Relaxed structures: TaNb

Superlattices of TaNb and NbIn were built with (11-20) interfaces. Each has n planes of Ta and then n of In, and n was varied. Indices refer to the conventional cell of the ordered crystal (R-3m). On the cubic axes of the simpler crystal in which Ta and Nb aren't told apart, (11-20) is of the type {110}. Each stands free: its atoms and lattice relaxed, so the two kinds of layer share one in-plane lattice. The two pure crystals are given unstrained, in the same structure.

TaNb2In (P2/m), 1 + 1 superlattice, relaxed in PBEsol:
{"group": "P2/m", "cell": {"a": 5.557, "b": 5.252, "c": 7.803, "beta": 92.82}, "sites": [["In", "1c", 0, 0, 0.5], ["In", "2m", 0.2611, 0, 0.8639], ["Nb", "1b", 0, 0.5, 0], ["Nb", "1g", 0.5, 0, 0.5], ["Nb", "4o", 0.2528, 0.2632, 0.2529], ["Ta", "1e", 0.5, 0.5, 0], ["Ta", "2n", 0.2651, 0.5, 0.6207]]}

TaNb2In (P2/m), 1 + 1 superlattice, relaxed in HSE06:
{"group": "P2/m", "cell": {"a": 5.595, "b": 5.284, "c": 7.84, "beta": 92.99}, "sites": [["In", "1c", 0, 0, 0.5], ["In", "2m", 0.2638, 0, 0.8634], ["Nb", "1b", 0, 0.5, 0], ["Nb", "1g", 0.5, 0, 0.5], ["Nb", "4o", 0.2512, 0.2642, 0.2524], ["Ta", "1e", 0.5, 0.5, 0], ["Ta", "2n", 0.2668, 0.5, 0.6195]]}

TaNb2In (P2/c), 2 + 2 superlattice, relaxed in PBEsol:
{"group": "P2/c", "cell": {"a": 5.54, "b": 10.743, "c": 9.276, "beta": 123.88}, "sites": [["In", "2e", 0, 0.3554, 0.25], ["In", "4g", 0.123, 0.36, 0.6222], ["Nb", "2b", 0.5, 0.5, 0], ["Nb", "2d", 0.5, 0, 0], ["Nb", "2f", 0.5, 0.1219, 0.75], ["Nb", "2f", 0.5, 0.3784, 0.25], ["Nb", "4g", 0.4827, 0.2475, 0.004], ["Ta", "2e", 0, 0.1154, 0.75], ["Ta", "4g", 0.1322, 0.114, 0.1265]]}

TaNb2In (P2/c), 2 + 2 superlattice, relaxed in HSE06:
{"group": "P2/c", "cell": {"a": 5.577, "b": 10.83, "c": 9.296, "beta": 123.74}, "sites": [["In", "2e", 0, 0.3562, 0.25], ["In", "4g", 0.1212, 0.3588, 0.6224], ["Nb", "2b", 0.5, 0.5, 0], ["Nb", "2d", 0.5, 0, 0], ["Nb", "2f", 0.5, 0.1213, 0.75], ["Nb", "2f", 0.5, 0.379, 0.25], ["Nb", "4g", 0.486, 0.2467, 0.0067], ["Ta", "2e", 0, 0.1155, 0.75], ["Ta", "4g", 0.1312, 0.113, 0.1267]]}

NbIn (R-3m), relaxed in r2SCAN:
{"group": "R-3m", "cell": {"a": 5.527, "c": 14.19}, "sites": [["In", "3b", 0, 0, 0.5], ["In", "6c", 0, 0, 0.1206], ["Nb", "9e", 0, 0.5, 0]]}

NbIn (R-3m), relaxed in PBEsol:
{"group": "R-3m", "cell": {"a": 5.469, "c": 14.116}, "sites": [["In", "3a", 0, 0, 0], ["In", "6c", 0, 0, 0.3801], ["Nb", "9d", 0, 0.5, 0.5]]}

NbIn (R-3m), relaxed in HSE06:
{"group": "R-3m", "cell": {"a": 5.521, "c": 14.121}, "sites": [["In", "3a", 0, 0, 0], ["In", "6c", 0, 0, 0.3792], ["Nb", "9d", 0, 0.5, 0.5]]}
